Relaxed structures: NbW2MoS8

In NbW2MoS8, every Nb atom was replaced by V, Zr, Hf or Ta. Each began in the structure of NbW2MoS8, and the atoms and the lattice relaxed within its symmetry.

VW2MoS8 (P-6m2), held on the lattice of NbW2MoS8, spin-polarized, relaxed in PBE+D3(BJ) (VASP):
{"group": "P-6m2", "cell": {"a": 3.188, "c": 24.056}, "sites": [["Mo", "1a", 0, 0, 0], ["S", "2g", 0, 0, 0.1873], ["S", "2g", 0, 0, 0.3173], ["S", "2i", "2/3", "1/3", 0.0645], ["S", "2i", "2/3", "1/3", 0.4388], ["V", "1b", 0, 0, 0.5], ["W", "2i", "2/3", "1/3", 0.2523]]}
